Crystal record: Cu2CdSiTe4 (Ama2)

Cu2CdSiTe4 was modelled from Cu2CdSiTe4 (I-42m) by rearranging the Cu and Cd atoms into a pattern of space group Ama2.

Structure relaxed by HSE06 in the program VASP. Relaxed separately: r2SCAN (VASP).

Computing times, on virtual CPUs of a shared Intel Xeon server
Method | k-points | One run
HSE06 (VASP) | 2×2×2 | 6.9 min on 16 CPUs
r2SCAN (VASP) | 4×4×3 | 4 min on 12 CPUs
TM (VASP) | 4×4×3 | 8.9 min on 4 CPUs
mBJ (VASP) | 4×4×3 | 40 min on 2 CPUs
B3PW91 (VASP) | 2×2×2 | 4.4 min on 12 CPUs
One run is the wall time to compute the 16-atom cell from scratch, at fixed geometry with those k-points, plus any analysis of its bands, orbitals and charges, which differs between methods. Semilocal runs correct the energies, forces and stresses of HSE06 (VASP) for a coarse k-mesh, and a single run's time leaves them out.

Spin-orbit coupling is left out of the properties listed below, though the crystal holds Te. Optical values are for the mean permittivity over polarisations, from direct transitions, broadened by 0.1 eV or more, and lack excitons, local fields and phonons. They have a k-mesh of their own (6×6×4), which can leave them a few per cent off. For HSE06 they come from its own bands, often on a coarser mesh. The onset of absorption is not the band gap. In tests on known crystals, it was typically 23% too low in PBEsol and 8% too low in r2SCAN, but 9% too high with the hybrid HSE06. The HSE06 k-mesh is coarse, which can put its gap about 0.1 eV off.

The crystal is orthorhombic (Ama2). Its primitive cell in extended XYZ format, in Å:
16
Lattice="-3.0635 3.0635 6.087 3.0635 -3.0635 6.087 6.0998 6.0998 0" pbc="T T T"
Si 0.043 -0.043 6.078
Si 6.07 0.03 6.078
Cu 3.057 -0.007 3.124
Cu 6.107 3.043 3.124
Cu 2.973 -2.973 6.102
Cu 3.14 2.96 6.102
Cd 6.107 3.043 9.043
Cd 3.057 -0.007 9.043
Te 1.477 -1.477 4.556
Te 1.491 4.609 4.76
Te 1.676 1.463 1.43
Te 4.513 4.726 7.517
Te -1.505 1.505 4.76
Te 4.636 1.464 4.556
Te 1.374 1.587 7.517
Te 4.637 4.424 1.43

At 0 K, the machine-learned potential PET-OMat-S+D3(BJ) finds no imaginary vibration at the zone centre. In HSE06 another ordering, of space group Fmm2, lies 26 meV/atom lower.

Property | Method and value
Band gap (eV) | HSE06 gives 1.24, r2SCAN gives 0.53
Formation energy (eV/atom) | HSE06 gives −0.285, r2SCAN gives −0.205
Volume per atom (Å³) | HSE06 gives 28.44, r2SCAN gives 28.12
Onset of strong absorption (10 per μm), in eV | HSE06 gives 2.03, r2SCAN gives 1.35

In HSE06 the gap is direct in this ordered cell; the valence edge is mainly Te p and Cu d. Local-orbital LDA in the program GPAW disagrees on the band gap, giving 0.07 eV. PBEsol+D3(BJ) in the program GPAW disagrees on the formation energy, giving −0.035 eV/atom.